Relaxed structures: PdPt7Ge2

In PdPt7Ge2, every Pd atom was replaced by Co, Cu or Ag. Each began in the structure of PdPt7Ge2, and the atoms and the lattice relaxed within its symmetry.

PdPt7Ge2 (Cm), relaxed in optB86b-vdW (VASP):
{"group": "Cm", "cell": {"a": 7.948, "b": 7.818, "c": 5.607, "beta": 110.85}, "sites": [["Ge", "4b", 0.25, 0.2476, 0.0005], ["Pd", "2a", 0.324, 0.5, 0.2955], ["Pt", "2a", 0.1723, 0, 0.6949], ["Pt", "2a", 0.1765, 0.5, 0.7019], ["Pt", "2a", 0.3272, 0, 0.3068], ["Pt", "4b", 0.0757, 0.2508, 0.3015], ["Pt", "4b", 0.4243, 0.2502, 0.6985]]}

PdPt7Ge2 (Cm), relaxed in r2SCAN+rVV10 (our DFT code):
{"group": "Cm", "cell": {"a": 7.904, "b": 7.768, "c": 5.538, "beta": 110.99}, "sites": [["Ge", "4b", 0.25, 0.2475, 0.0002], ["Pd", "2a", 0.3235, 0.5, 0.2935], ["Pt", "2a", 0.173, 0, 0.6971], ["Pt", "2a", 0.177, 0.5, 0.7042], ["Pt", "2a", 0.3266, 0, 0.3043], ["Pt", "4b", 0.075, 0.2507, 0.2986], ["Pt", "4b", 0.425, 0.2499, 0.7016]]}

PdPt7Ge2 (Cm), relaxed in SCAN+rVV10 (VASP):
{"group": "Cm", "cell": {"a": 7.712, "b": 7.655, "c": 5.615, "beta": 110.15}, "sites": [["Ge", "4b", 0.2506, 0.2404, 0.0003], ["Pd", "2a", 0.1778, 0.5, 0.7146], ["Pt", "2a", 0.1702, 0, 0.6872], ["Pt", "2a", 0.3207, 0.5, 0.2873], ["Pt", "2a", 0.3306, 0, 0.3123], ["Pt", "4b", 0.0766, 0.2507, 0.3036], ["Pt", "4b", 0.4232, 0.2525, 0.6954]]}

PdPt7Ge2 (Cm), relaxed in HSE06 (our DFT code):
{"group": "Cm", "cell": {"a": 7.917, "b": 7.79, "c": 5.538, "beta": 111.04}, "sites": [["Ge", "4b", 0.2501, 0.2481, 0.0005], ["Pd", "2a", 0.3229, 0.5, 0.2913], ["Pt", "2a", 0.1739, 0, 0.7], ["Pt", "2a", 0.1771, 0.5, 0.7051], ["Pt", "2a", 0.3257, 0, 0.3014], ["Pt", "4b", 0.0748, 0.2503, 0.2979], ["Pt", "4b", 0.4253, 0.2495, 0.7027]]}

PdPt7Ge2 (Cm), relaxed in optB88-vdW (SIESTA):
{"group": "Cm", "cell": {"a": 8.023, "b": 7.839, "c": 5.686, "beta": 110.76}, "sites": [["Ge", "4b", 0.2501, 0.2475, 0.0004], ["Pd", "2a", 0.3253, 0.5, 0.2983], ["Pt", "2a", 0.1715, 0, 0.6925], ["Pt", "2a", 0.1754, 0.5, 0.6994], ["Pt", "2a", 0.3278, 0, 0.3094], ["Pt", "4b", 0.076, 0.2511, 0.3015], ["Pt", "4b", 0.4239, 0.2504, 0.6984]]}

CoPt7Ge2 (Cm), spin-polarized, relaxed in PBEsol (our DFT code):
{"group": "Cm", "cell": {"a": 7.928, "b": 7.613, "c": 5.497, "beta": 111.07}, "sites": [["Co", "2a", 0.3415, 0.5, 0.3487], ["Ge", "4b", 0.2505, 0.2681, 0.004], ["Pt", "2a", 0.1708, 0, 0.7061], ["Pt", "2a", 0.1716, 0.5, 0.6735], ["Pt", "2a", 0.323, 0, 0.2829], ["Pt", "4b", 0.0731, 0.2428, 0.294], ["Pt", "4b", 0.4229, 0.2451, 0.6964]]}

CoPt7Ge2 (Cm), spin-polarized, relaxed in r2SCAN+rVV10 (our DFT code):
{"group": "Cm", "cell": {"a": 7.889, "b": 7.732, "c": 5.5, "beta": 110.93}, "sites": [["Co", "2a", 0.3373, 0.5, 0.3414], ["Ge", "4b", 0.2499, 0.2565, 0.9997], ["Pt", "2a", 0.1731, 0, 0.699], ["Pt", "2a", 0.1746, 0.5, 0.6932], ["Pt", "2a", 0.3211, 0, 0.2882], ["Pt", "4b", 0.073, 0.2496, 0.2932], ["Pt", "4b", 0.4241, 0.2477, 0.6963]]}

CoPt7Ge2 (Cm), spin-polarized, relaxed in HSE06 (our DFT code):
{"group": "Cm", "cell": {"a": 7.873, "b": 7.974, "c": 5.453, "beta": 111.27}, "sites": [["Co", "2a", 0.3356, 0.5, 0.3401], ["Ge", "4b", 0.2478, 0.242, 0.993], ["Pt", "2a", 0.1683, 0, 0.6866], ["Pt", "2a", 0.1832, 0.5, 0.7219], ["Pt", "2a", 0.3231, 0, 0.2918], ["Pt", "4b", 0.0735, 0.2547, 0.2911], ["Pt", "4b", 0.4236, 0.2458, 0.6957]]}

CuPt7Ge2 (Cm), relaxed in PBEsol (our DFT code):
{"group": "Cm", "cell": {"a": 7.902, "b": 7.712, "c": 5.478, "beta": 110.99}, "sites": [["Cu", "2a", 0.3365, 0.5, 0.3377], ["Ge", "4b", 0.2499, 0.2578, 0.9999], ["Pt", "2a", 0.1735, 0.5, 0.6891], ["Pt", "2a", 0.1742, 0, 0.7014], ["Pt", "2a", 0.3227, 0, 0.2929], ["Pt", "4b", 0.0727, 0.248, 0.2933], ["Pt", "4b", 0.424, 0.2477, 0.6962]]}

CuPt7Ge2 (Cm), relaxed in r2SCAN+rVV10 (our DFT code):
{"group": "Cm", "cell": {"a": 7.905, "b": 7.719, "c": 5.489, "beta": 110.97}, "sites": [["Cu", "2a", 0.3356, 0.5, 0.3366], ["Ge", "4b", 0.2499, 0.2559, 0.9995], ["Pt", "2a", 0.1738, 0, 0.7001], ["Pt", "2a", 0.1749, 0.5, 0.6943], ["Pt", "2a", 0.3225, 0, 0.2931], ["Pt", "4b", 0.0724, 0.2492, 0.2915], ["Pt", "4b", 0.4243, 0.248, 0.6969]]}

CuPt7Ge2 (Cm), relaxed in HSE06 (our DFT code):
{"group": "Cm", "cell": {"a": 7.925, "b": 7.791, "c": 5.473, "beta": 111.14}, "sites": [["Cu", "2a", 0.3329, 0.5, 0.3307], ["Ge", "4b", 0.2495, 0.2502, 0.9975], ["Pt", "2a", 0.1729, 0, 0.6966], ["Pt", "2a", 0.1779, 0.5, 0.7057], ["Pt", "2a", 0.323, 0, 0.295], ["Pt", "4b", 0.0724, 0.2511, 0.29], ["Pt", "4b", 0.4248, 0.2477, 0.6985]]}

AgPt7Ge2 (Cm), relaxed in PBEsol (our DFT code):
{"group": "Cm", "cell": {"a": 7.85, "b": 7.958, "c": 5.501, "beta": 110.98}, "sites": [["Ag", "2a", 0.3233, 0.5, 0.303], ["Ge", "4b", 0.2484, 0.2389, 0.9947], ["Pt", "2a", 0.1732, 0, 0.6905], ["Pt", "2a", 0.1788, 0.5, 0.7167], ["Pt", "2a", 0.3299, 0, 0.3079], ["Pt", "4b", 0.0743, 0.2508, 0.2967], ["Pt", "4b", 0.4246, 0.2483, 0.6995]]}

AgPt7Ge2 (Cm), relaxed in optB86b-vdW (VASP):
{"group": "Cm", "cell": {"a": 7.872, "b": 8.017, "c": 5.598, "beta": 110.69}, "sites": [["Ag", "2a", 0.1785, 0.5, 0.6978], ["Ge", "4b", 0.2516, 0.2363, 0.0053], ["Pt", "2a", 0.1671, 0, 0.688], ["Pt", "2a", 0.3201, 0.5, 0.2802], ["Pt", "2a", 0.3286, 0, 0.3135], ["Pt", "4b", 0.0761, 0.2488, 0.3027], ["Pt", "4b", 0.4252, 0.2499, 0.7022]]}

AgPt7Ge2 (Cm), relaxed in r2SCAN+rVV10 (our DFT code):
{"group": "Cm", "cell": {"a": 7.837, "b": 7.973, "c": 5.521, "beta": 110.87}, "sites": [["Ag", "2a", 0.3217, 0.5, 0.3035], ["Ge", "4b", 0.2483, 0.2372, 0.994], ["Pt", "2a", 0.1729, 0, 0.6899], ["Pt", "2a", 0.1803, 0.5, 0.7221], ["Pt", "2a", 0.3313, 0, 0.3075], ["Pt", "4b", 0.0738, 0.2496, 0.2943], ["Pt", "4b", 0.4248, 0.2481, 0.7002]]}

AgPt7Ge2 (Cm), relaxed in SCAN+rVV10 (VASP):
{"group": "Cm", "cell": {"a": 7.578, "b": 7.863, "c": 5.636, "beta": 109.76}, "sites": [["Ag", "2a", 0.1828, 0.5, 0.7076], ["Ge", "4b", 0.2521, 0.2284, 0.0054], ["Pt", "2a", 0.1622, 0, 0.6819], ["Pt", "2a", 0.3165, 0.5, 0.269], ["Pt", "2a", 0.3314, 0, 0.3196], ["Pt", "4b", 0.0772, 0.25, 0.3057], ["Pt", "4b", 0.4243, 0.2484, 0.6999]]}

AgPt7Ge2 (Cm), relaxed in HSE06 (our DFT code):
{"group": "Cm", "cell": {"a": 7.846, "b": 8.054, "c": 5.503, "beta": 110.99}, "sites": [["Ag", "2a", 0.3214, 0.5, 0.3057], ["Ge", "4b", 0.2481, 0.2376, 0.9929], ["Pt", "2a", 0.175, 0, 0.6939], ["Pt", "2a", 0.1804, 0.5, 0.7244], ["Pt", "2a", 0.3298, 0, 0.3018], ["Pt", "4b", 0.0734, 0.2485, 0.293], ["Pt", "4b", 0.4253, 0.2467, 0.7012]]}

AgPt7Ge2 (Cm), relaxed in optB88-vdW (SIESTA):
{"group": "Cm", "cell": {"a": 7.797, "b": 8.164, "c": 5.703, "beta": 110.28}, "sites": [["Ag", "2a", 0.1923, 0.5, 0.6995], ["Ge", "4b", 0.251, 0.2297, 0.0058], ["Pt", "2a", 0.1537, 0, 0.681], ["Pt", "2a", 0.3164, 0.5, 0.2678], ["Pt", "2a", 0.3308, 0, 0.3194], ["Pt", "4b", 0.0772, 0.2494, 0.3076], ["Pt", "4b", 0.4252, 0.2402, 0.7027]]}
